Relaxed structures: NbWS3Se

One point defect at a time was put into NbWS3Se: S vacancy (site 3 of 3); O interstitial. The perfect cell has 24 atoms. Its lattice was held, and the atoms relaxed.

A neutral S vacancy (site 3 of 3) in NbWS3Se (P3m1), 24-atom cell, relaxed in PBE+D3(BJ) (VASP):
{"group": "P3m1", "cell": {"a": 6.517, "c": 12.13}, "sites": [["Nb", "1a", 0, 0, 0.7469], ["Nb", "3d", 0.0012, 0.5006, 0.7476], ["S", "1b", "1/3", "2/3", 0.6166], ["S", "1b", "1/3", "2/3", 0.8782], ["S", "3d", 0.0017, 0.5008, 0.3818], ["S", "3d", 0.3333, 0.1666, 0.8775], ["S", "3d", 0.3338, 0.1669, 0.6173], ["Se", "1a", 0, 0, 0.1164], ["Se", "3d", 0.503, 0.0059, 0.1182], ["W", "1b", "1/3", "2/3", 0.2575], ["W", "3d", 0.3253, 0.1626, 0.2583]]}

A neutral O interstitial in NbWS3Se (P3m1), 24-atom cell, relaxed in PBE+D3(BJ) (VASP):
25
Lattice="6.5169 0 0 -3.2585 5.6438 0 0 0 12.1303" pbc="T T T"
Se -0.015 0.044 1.438
Se 3.246 0.051 1.433
Se 1.614 2.872 1.435
Se -1.656 2.888 1.454
W 1.614 0.989 3.14
W 4.873 0.994 3.141
W -0.014 3.815 3.143
W 3.235 3.816 3.151
S -0.019 0.056 4.663
S 3.246 0.053 4.66
S -1.646 2.873 4.663
S 1.608 2.868 4.661
S 0.024 3.726 7.391
S 1.575 0.888 7.49
S 4.842 0.93 7.548
S 3.189 3.796 7.463
Nb 1.629 2.779 9.019
Nb -1.626 2.914 8.961
Nb -0.057 5.511 9.022
Nb 3.259 5.628 9.14
O 4.651 0.095 10.492
S 1.742 0.903 10.639
S 0.001 3.676 10.65
S 3.278 3.7 10.623
S 5.396 1.512 10.796
